Relaxed structures: AgAl4

In AgAl4, one Al atom in 24 was replaced by Si or Ge. All runs used one cell of 30 atoms, in which the atoms and the lattice relaxed.

AgAl4 (C2/m), relaxed in r2SCAN:
{"group": "C2/m", "cell": {"a": 8.989, "b": 4.037, "c": 6.361, "beta": 134.82}, "sites": [["Ag", "2a", 0, 0, 0], ["Al", "4i", 0.1039, 0.5, 0.4072], ["Al", "4i", 0.1967, 0, 0.8002]]}

AgAl4 (C2/m), relaxed in PBEsol:
{"group": "C2/m", "cell": {"a": 8.983, "b": 4.047, "c": 6.353, "beta": 134.85}, "sites": [["Ag", "2a", 0, 0, 0], ["Al", "4i", 0.1044, 0.5, 0.4071], ["Al", "4i", 0.1974, 0, 0.8014]]}

AgAl4 (C2/m), relaxed in r2SCAN+rVV10+SOC:
{"group": "C2/m", "cell": {"a": 8.968, "b": 4.029, "c": 6.347, "beta": 134.81}, "sites": [["Ag", "2a", 0, 0, 0], ["Al", "4i", 0.1039, 0.5, 0.4072], ["Al", "4i", 0.1968, 0, 0.8003]]}

Si substituting for Al in AgAl4 (C2/m), 1 in 24, relaxed in r2SCAN:
30
Lattice="-3.1689 3.1619 -6.0649 -3.1689 3.1619 6.0649 6.3824 6.3683 0" pbc="T T T"
Al -2.459 5.085 -4.069
Ag 0.048 6.381 -3.959
Al 2.555 7.599 -4.042
Ag -3.149 3.158 -2.043
Al -0.64 4.412 -2.018
Al -4.384 5.683 -2.003
Al 1.949 5.695 -2.006
Al -1.926 6.998 -2.02
Al 4.463 7.023 -2.029
Al 0.685 8.293 -2.006
Al -1.239 2.508 0
Al 1.286 3.809 0
Al -2.5 5.084 0
Al 3.838 5.092 0
Ag 6.312 6.326 0
Ag -0.023 6.356 0
Si -3.857 7.569 0
Al 2.541 7.606 0
Al -1.288 8.846 0
Al 1.29 10.186 0
Ag -3.149 3.158 2.043
Al -0.64 4.412 2.018
Al -4.384 5.683 2.003
Al 1.949 5.695 2.006
Al -1.926 6.998 2.02
Al 4.463 7.023 2.029
Al 0.685 8.293 2.006
Ag 0.048 6.381 3.959
Al 2.555 7.599 4.042
Al -2.459 5.085 4.069

Si substituting for Al in AgAl4 (C2/m), 1 in 24, relaxed in PBEsol:
30
Lattice="-3.1631 3.1616 -6.0891 -3.1631 3.1616 6.0891 6.3527 6.3495 0" pbc="T T T"
Al -2.455 5.077 -4.088
Al 2.535 7.587 -4.058
Ag 0.036 6.367 -3.982
Ag -3.142 3.157 -2.053
Al -0.648 4.411 -2.025
Al -4.379 5.676 -2.014
Al 1.929 5.679 -2.014
Al -1.928 6.993 -2.03
Al 4.446 7.01 -2.036
Al 0.672 8.274 -2.015
Al -1.243 2.505 0
Al 1.279 3.802 0
Al -2.5 5.081 0
Al 3.823 5.077 0
Ag -0.031 6.349 0
Ag 6.295 6.313 0
Si -3.858 7.568 0
Al 2.52 7.596 0
Al -1.308 8.829 0
Al 1.274 10.171 0
Al -0.648 4.411 2.025
Al -4.379 5.676 2.014
Al 1.929 5.679 2.014
Al -1.928 6.993 2.03
Al 4.446 7.01 2.036
Al 0.672 8.274 2.015
Ag -3.142 3.157 2.053
Ag 0.036 6.367 3.982
Al -2.455 5.077 4.088
Al 2.535 7.587 4.058

Si substituting for Al in AgAl4 (C2/m), 1 in 24, relaxed in r2SCAN+rVV10+SOC:
30
Lattice="-3.1645 3.1621 -6.0471 -3.1645 3.1621 6.0471 6.359 6.3541 0" pbc="T T T"
Al -2.46 5.08 -4.059
Ag 0.038 6.375 -3.951
Al 2.54 7.589 -4.03
Ag -3.145 3.157 -2.035
Al -0.644 4.411 -2.013
Al -4.379 5.682 -2
Al 1.936 5.687 -2.001
Al -1.929 6.992 -2.015
Al 4.445 7.009 -2.024
Al 0.672 8.282 -1.999
Al -1.238 2.507 0
Al 1.277 3.804 0
Al -2.5 5.079 0
Al 3.822 5.082 0
Ag 6.292 6.313 0
Ag -0.028 6.35 0
Si -3.848 7.564 0
Al 2.529 7.596 0
Al -1.296 8.838 0
Al 1.274 10.174 0
Ag -3.145 3.157 2.035
Al -0.644 4.411 2.013
Al -4.379 5.682 2
Al 1.936 5.687 2.001
Al -1.929 6.992 2.015
Al 4.445 7.009 2.024
Al 0.672 8.282 1.999
Ag 0.038 6.375 3.951
Al 2.54 7.589 4.03
Al -2.46 5.08 4.059

Ge substituting for Al in AgAl4 (C2/m), 1 in 24, relaxed in r2SCAN:
30
Lattice="-3.1812 3.1756 -6.0783 -3.1812 3.1756 6.0783 6.3856 6.3744 0" pbc="T T T"
Al -2.503 5.11 -4.056
Al 2.553 7.614 -4.051
Ag 0.049 6.403 -3.959
Ag -3.165 3.164 -2.041
Al -0.653 4.431 -2.031
Al -4.411 5.691 -2.028
Al 1.945 5.705 -2.012
Al -1.919 7.014 -2.038
Al 4.456 7.028 -2.027
Al 0.682 8.316 -2.012
Al -1.244 2.51 0
Al 1.247 3.852 0
Al -2.5 5.076 0
Al 3.825 5.084 0
Ag 6.288 6.32 0
Ag -0.036 6.388 0
Ge -3.874 7.614 0
Al 2.535 7.62 0
Al -1.259 8.887 0
Al 1.284 10.22 0
Ag -3.165 3.164 2.041
Al -0.653 4.431 2.031
Al -4.411 5.691 2.028
Al 1.945 5.705 2.012
Al -1.919 7.014 2.038
Al 4.456 7.028 2.027
Al 0.682 8.316 2.012
Ag 0.049 6.403 3.959
Al -2.503 5.11 4.056
Al 2.553 7.614 4.051

Ge substituting for Al in AgAl4 (C2/m), 1 in 24, relaxed in PBEsol:
30
Lattice="-3.1698 3.1614 -6.1232 -3.1698 3.1614 6.1232 6.3669 6.35 0" pbc="T T T"
Al -2.488 5.082 -4.085
Al 2.543 7.587 -4.082
Ag 0.049 6.369 -3.988
Ag -3.153 3.149 -2.059
Al -1.909 6.988 -2.054
Al -0.653 4.413 -2.042
Al -4.396 5.664 -2.042
Al 1.937 5.677 -2.025
Al 4.45 7.004 -2.04
Al 0.686 8.277 -2.028
Al -1.245 2.497 0
Al 1.246 3.835 0
Al -2.491 5.059 0
Al 3.818 5.059 0
Ag 6.279 6.302 0
Ag -0.033 6.363 0
Ge -3.865 7.6 0
Al 2.526 7.595 0
Al -1.263 8.845 0
Al 1.289 10.182 0
Al -0.653 4.413 2.042
Al -4.396 5.664 2.042
Al 1.937 5.677 2.025
Al 4.45 7.004 2.04
Al 0.686 8.277 2.028
Ag -3.153 3.149 2.059
Al -1.909 6.988 2.054
Ag 0.049 6.369 3.988
Al -2.488 5.082 4.085
Al 2.543 7.587 4.082

Ge substituting for Al in AgAl4 (C2/m), 1 in 24, relaxed in r2SCAN+rVV10+SOC:
30
Lattice="-3.1748 3.1668 -6.062 -3.1748 3.1668 6.062 6.3756 6.3596 0" pbc="T T T"
Al -2.497 5.095 -4.044
Al 2.549 7.596 -4.04
Ag 0.05 6.385 -3.949
Ag -3.159 3.154 -2.035
Al -0.651 4.42 -2.025
Al -4.403 5.676 -2.021
Al 1.943 5.691 -2.007
Al -1.914 6.996 -2.032
Al 4.451 7.011 -2.022
Al 0.683 8.294 -2.006
Al -1.241 2.504 0
Al 1.248 3.841 0
Al -2.495 5.063 0
Al 3.821 5.072 0
Ag 6.28 6.307 0
Ag -0.034 6.37 0
Ge -3.864 7.599 0
Al 2.532 7.601 0
Al -1.256 8.865 0
Al 1.284 10.194 0
Ag -3.159 3.154 2.035
Al -0.651 4.42 2.025
Al -4.403 5.676 2.021
Al 1.943 5.691 2.007
Al -1.914 6.996 2.032
Al 4.451 7.011 2.022
Al 0.683 8.294 2.006
Ag 0.05 6.385 3.949
Al -2.497 5.095 4.044
Al 2.549 7.596 4.04
